Relaxed structures: Cu2ZnO4

Biaxial strain was applied to Cu2ZnO4 in the (110) plane. Positive strain is tensile. Indices refer to the conventional cell of the ordered crystal (I41/a). The atoms and the rest of the lattice relaxed, so that the only stress is the imposed one.

Cu2ZnO4 (I41/a), relaxed in PBEsol:
{"group": "I4_1/a", "origin": 2, "cell": {"a": 5.946, "c": 8.06}, "sites": [["Cu", "8d", 0, 0, 0.5], ["O", "16f", 0.0583, 0.0063, 0.7255], ["Zn", "4a", 0, 0.25, 0.125]]}

Cu2ZnO4 (I41/a), -1% biaxial strain in the (110) plane, relaxed in PBEsol:
{"group": "C2/c", "cell": {"a": 8.326, "b": 7.979, "c": 5.956, "beta": 134.22}, "sites": [["Cu", "4a", 0, 0, 0], ["Cu", "4c", 0.25, 0.25, 0], ["O", "8f", 0.0587, 0.2276, 0.5678], ["O", "8f", 0.2417, 0.0221, 0.0444], ["Zn", "4e", 0, 0.3732, 0.25]]}

Cu2ZnO4 (I41/a), -0.5% biaxial strain in the (110) plane, relaxed in PBEsol:
{"group": "C2/c", "cell": {"a": 8.368, "b": 8.019, "c": 5.952, "beta": 134.61}, "sites": [["Cu", "4a", 0, 0, 0], ["Cu", "4c", 0.25, 0.25, 0], ["O", "8f", 0.0585, 0.2266, 0.5663], ["O", "8f", 0.2426, 0.0233, 0.0479], ["Zn", "4e", 0, 0.3741, 0.25]]}

Cu2ZnO4 (I41/a), +0.5% biaxial strain in the (110) plane, relaxed in PBEsol:
{"group": "C2/c", "cell": {"a": 8.346, "b": 8.1, "c": 5.936, "beta": 134.61}, "sites": [["Cu", "4b", 0, 0.5, 0], ["Cu", "4c", 0.25, 0.25, 0], ["O", "8f", 0.0611, 0.2756, 0.5665], ["O", "8f", 0.2448, 0.4745, 0.0524], ["Zn", "4e", 0, 0.1258, 0.25]]}

Cu2ZnO4 (I41/a), +1% biaxial strain in the (110) plane, relaxed in PBEsol:
{"group": "C2/c", "cell": {"a": 8.283, "b": 8.14, "c": 5.925, "beta": 134.21}, "sites": [["Cu", "4b", 0, 0.5, 0], ["Cu", "4c", 0.25, 0.25, 0], ["O", "8f", 0.0638, 0.2766, 0.5681], ["O", "8f", 0.2459, 0.4736, 0.0526], ["Zn", "4e", 0, 0.1267, 0.25]]}

Cu2ZnO4 (I41/a), +1% biaxial strain in the (110) plane, other dimensions held, relaxed in PBEsol:
{"group": "C2/c", "cell": {"a": 8.41, "b": 8.14, "c": 5.976, "beta": 134.71}, "sites": [["Cu", "4b", 0, 0.5, 0], ["Cu", "4c", 0.25, 0.25, 0], ["O", "8f", 0.0609, 0.2759, 0.5669], ["O", "8f", 0.2442, 0.4742, 0.0524], ["Zn", "4e", 0, 0.1257, 0.25]]}
